Relaxed structures: Ba3Fe2O5Te

One point defect at a time was put into Ba3Fe2O5Te: O vacancy (site 1 of 2); Fe vacancy; Ba interstitial. The perfect cell has 33 atoms. Its lattice was held, and the atoms relaxed.

Ba3Fe2O5Te (P4/mmm), spin-polarized, not the ground state, relaxed in PBEsol:
{"group": "P4/mmm", "cell": {"a": 3.966, "c": 12.088}, "sites": [["Ba", "1a", 0, 0, 0], ["Ba", "2g", 0, 0, 0.3214], ["Fe", "2h", 0.5, 0.5, 0.1581], ["O", "1c", 0.5, 0.5, 0], ["O", "4i", 0, 0.5, 0.1778], ["Te", "1d", 0.5, 0.5, 0.5]]}

A neutral O vacancy (site 1 of 2) in Ba3Fe2O5Te (P4/mmm), 33-atom cell, spin-polarized, not the ground state, relaxed in r2SCAN:
{"group": "Cmmm", "cell": {"a": 5.746, "b": 17.239, "c": 12.103}, "sites": [["Ba", "2a", 0, 0, 0], ["Ba", "4i", 0, 0.332, 0], ["Ba", "4k", 0, 0, 0.3245], ["Ba", "8n", 0, 0.3343, 0.3253], ["Fe", "4l", 0, 0.5, 0.1697], ["Fe", "8n", 0, 0.1684, 0.1565], ["O", "4i", 0, 0.1684, 0], ["O", "8m", 0.25, 0.25, 0.181], ["O", "16r", 0.2406, 0.4206, 0.172], ["Te", "2c", 0, 0.5, 0.5], ["Te", "4j", 0, 0.1664, 0.5]]}

A neutral O vacancy (site 1 of 2) in Ba3Fe2O5Te (P4/mmm), 33-atom cell, spin-polarized, not the ground state, relaxed in PBEsol:
{"group": "Cmmm", "cell": {"a": 5.608, "b": 16.824, "c": 12.088}, "sites": [["Ba", "2a", 0, 0, 0], ["Ba", "4i", 0, 0.3312, 0], ["Ba", "4k", 0, 0, 0.3212], ["Ba", "8n", 0, 0.3343, 0.3225], ["Fe", "4l", 0, 0.5, 0.1696], ["Fe", "8n", 0, 0.1676, 0.1571], ["O", "4i", 0, 0.1665, 0], ["O", "8m", 0.25, 0.25, 0.1798], ["O", "16r", 0.2379, 0.4209, 0.1711], ["Te", "2c", 0, 0.5, 0.5], ["Te", "4j", 0, 0.1662, 0.5]]}

A neutral Fe vacancy in Ba3Fe2O5Te (P4/mmm), 33-atom cell, spin-polarized, not the ground state, relaxed in r2SCAN:
{"group": "Cmm2", "cell": {"a": 5.746, "b": 17.239, "c": 12.103}, "sites": [["Ba", "2a", 0, 0, 0.0058], ["Ba", "2a", 0, 0, 0.312], ["Ba", "2a", 0, 0, 0.6789], ["Ba", "4e", 0, 0.3337, 0.6777], ["Ba", "4e", 0, 0.336, 0.323], ["Ba", "4e", 0, 0.3407, 0.0047], ["Fe", "2b", 0, 0.5, 0.8448], ["Fe", "4e", 0, 0.168, 0.8445], ["Fe", "4e", 0, 0.1709, 0.16], ["O", "2b", 0, 0.5, 0.9928], ["O", "4c", 0.25, 0.25, 0.1801], ["O", "4c", 0.25, 0.25, 0.8157], ["O", "4e", 0, 0.1718, 0.999], ["O", "8f", 0.2163, 0.0998, 0.1816], ["O", "8f", 0.2464, 0.0846, 0.819], ["Te", "2b", 0, 0.5, 0.4986], ["Te", "4e", 0, 0.1666, 0.4984]]}

A neutral Fe vacancy in Ba3Fe2O5Te (P4/mmm), 33-atom cell, spin-polarized, not the ground state, relaxed in PBEsol:
{"group": "Cmm2", "cell": {"a": 5.608, "b": 16.824, "c": 12.088}, "sites": [["Ba", "2a", 0, 0, 0.0103], ["Ba", "2a", 0, 0, 0.3101], ["Ba", "2a", 0, 0, 0.68], ["Ba", "4e", 0, 0.3334, 0.6794], ["Ba", "4e", 0, 0.3354, 0.3187], ["Ba", "4e", 0, 0.3389, 0.0062], ["Fe", "2b", 0, 0.5, 0.8441], ["Fe", "4e", 0, 0.1675, 0.8436], ["Fe", "4e", 0, 0.1698, 0.1597], ["O", "2b", 0, 0.5, 0.9912], ["O", "4c", 0.25, 0.25, 0.1761], ["O", "4c", 0.25, 0.25, 0.8202], ["O", "4e", 0, 0.1716, 0.9979], ["O", "8f", 0.2225, 0.0969, 0.1808], ["O", "8f", 0.2475, 0.0844, 0.8197], ["Te", "2b", 0, 0.5, 0.5001], ["Te", "4e", 0, 0.1665, 0.5002]]}

A neutral Ba interstitial in Ba3Fe2O5Te (P4/mmm), 33-atom cell, spin-polarized, not the ground state, relaxed in r2SCAN:
34
Lattice="4.0633 4.0633 0 -4.0633 8.1266 0 0 0 12.1034" pbc="T T T"
Ba -0.022 8.169 0.018
Fe 1.925 2.681 1.706
Fe 2.094 5.529 1.706
O 0.059 5.651 1.842
O -0.103 10.687 1.842
Fe -2.053 6.137 1.857
O -0.022 2.074 2.102
O -1.668 7.761 2.682
O 1.624 8.576 2.682
O 2.01 4.105 3.036
Ba 0.48 6.77 3.912
Ba -0.523 9.567 3.912
Ba 0.264 0.385 4.016
Ba -0.308 3.762 4.016
Te -2.053 6.137 6.085
Te 1.914 2.195 6.498
Te 2.106 6.016 6.498
Ba -0.087 4.16 8.211
Ba -4.02 8.114 8.211
Ba -0.022 8.169 8.196
O -0.022 2.074 9.845
O 2.01 4.105 9.929
O -0.021 6.148 9.927
O -2.022 8.137 9.928
O 1.978 8.2 9.928
O -0.022 10.189 9.927
Fe 2.015 2.104 10.135
Fe 2.005 6.106 10.135
Fe -2.053 6.137 10.182
Ba -0.122 4.075 11.851
Ba -3.985 8.199 11.851
O 1.95 2.036 12.016
O 2.07 6.175 12.016
O -2.053 6.137 12.063

A neutral Ba interstitial in Ba3Fe2O5Te (P4/mmm), 33-atom cell, spin-polarized, not the ground state, relaxed in PBEsol:
34
Lattice="3.9655 3.9655 0 -3.9655 7.931 0 0 0 12.0878" pbc="T T T"
Ba -0.021 7.972 0.007
Fe 1.872 2.647 1.674
Fe 2.05 5.366 1.674
O 0.177 5.466 1.802
Fe -2.004 5.989 1.835
O -0.22 10.479 1.802
O -0.021 2.024 1.989
O -1.625 7.587 2.665
O 1.582 8.357 2.665
O 1.961 4.007 3.01
Ba 0.465 6.584 3.893
Ba -0.508 9.36 3.893
Ba 0.282 0.408 3.987
Ba -0.325 3.639 3.987
Te -2.004 5.989 6.049
Te 1.868 2.156 6.472
Te 2.055 5.857 6.472
Ba -0.097 4.063 8.229
Ba -3.911 7.916 8.229
Ba -0.021 7.972 8.201
O -0.021 2.024 9.884
O 1.961 4.007 9.96
O -0.025 5.997 9.954
O -1.951 7.973 9.971
O 1.909 7.971 9.971
O -0.018 9.947 9.954
Fe 1.971 2.05 10.117
Fe -2.004 5.989 10.14
Fe 1.952 5.964 10.117
Ba -0.123 3.978 11.823
Ba -3.885 8.001 11.823
O 1.921 2.017 12.076
O -2.004 5.989 12.064
O 2.002 5.996 12.076
